Relaxed structures: Ga4AlP5

The amount of C in Ga4AlP5 was varied, by putting it in place of one P atom (next to 4 Ga) in cells of 20 and 10 atoms. In each cell the atoms and the lattice relaxed.

C substituting for P (next to 4 Ga) in Ga4AlP5 (Imm2), 10% C, relaxed in r2SCAN:
20
Lattice="-3.795 0.0025 -5.3662 -3.8004 -0.0055 5.37 1.9012 9.4939 2.6761" pbc="T T T"
P -3.796 5.695 -1.383
P -3.795 1.904 -1.345
Ga -3.798 3.826 0.016
Ga -3.796 7.567 0.016
P -5.716 3.851 1.347
P -1.876 3.876 1.341
P -1.874 7.507 1.339
Ga -5.696 1.885 2.643
Ga -1.902 1.941 2.652
Al -1.9 9.453 2.653
Ga -5.455 5.692 2.859
Ga -2.143 5.693 2.863
P -3.8 1.995 4.034
C -3.797 5.691 4.028
P -3.798 9.394 4.036
P 0.007 9.489 4.02
Ga -3.799 4.082 5.238
Ga -3.797 7.301 5.238
Al -3.795 0.011 5.33
P -1.92 7.528 6.713

C substituting for P (next to 4 Ga) in Ga4AlP5 (Imm2), 10% C, relaxed in PBE:
20
Lattice="-3.8292 0.0016 -5.4135 -3.8347 -0.0024 5.4174 1.9157 9.5746 2.7032" pbc="T T T"
P -3.828 1.917 -1.355
P -3.831 5.745 -1.394
Ga -3.832 3.858 0.019
Ga -3.832 7.634 0.02
P -5.769 3.886 1.363
P -1.893 3.912 1.357
P -1.891 7.578 1.357
Ga -5.746 1.899 2.665
Ga -1.92 1.955 2.677
Al -1.921 9.535 2.679
Ga -5.503 5.743 2.888
Ga -2.167 5.745 2.893
P -3.835 2.009 4.074
C -3.834 5.742 4.069
P -3.836 9.475 4.066
P 0.003 9.572 4.05
Ga -3.834 4.117 5.285
Ga -3.833 7.366 5.286
Al -3.831 0.012 5.376
P -1.941 7.599 6.776

C substituting for P (next to 4 Ga) in Ga4AlP5 (Imm2), 20% C, relaxed in r2SCAN:
10
Lattice="-3.67 0 0 0 0.0034 -5.3289 1.835 -9.4423 -2.6584" pbc="T T T"
P 0 -5.551 -6.629
Ga 0 -7.538 -5.414
Ga 0 -3.776 -4.991
P -1.835 -7.45 -3.975
C -1.835 -3.777 -3.989
P -1.835 -0.094 -3.972
Ga -1.835 -5.373 -2.797
Ga -1.835 -2.18 -2.797
P 0 -2.008 -1.301
Al 0 -0.008 -0.082

C substituting for P (next to 4 Ga) in Ga4AlP5 (Imm2), 20% C, relaxed in PBE:
10
Lattice="-3.6953 0 0 0 0.0036 -5.385 1.8477 -9.5186 -2.6863" pbc="T T T"
P 0 -5.594 -6.696
Ga 0 -7.602 -5.473
Ga 0 -3.805 -5.039
P -1.848 -7.514 -4.014
C -1.848 -3.807 -4.029
P -1.848 -0.096 -4.022
Ga -1.848 -5.415 -2.825
Ga -1.848 -2.198 -2.828
P 0 -2.02 -1.311
Al 0 -0.007 -0.086
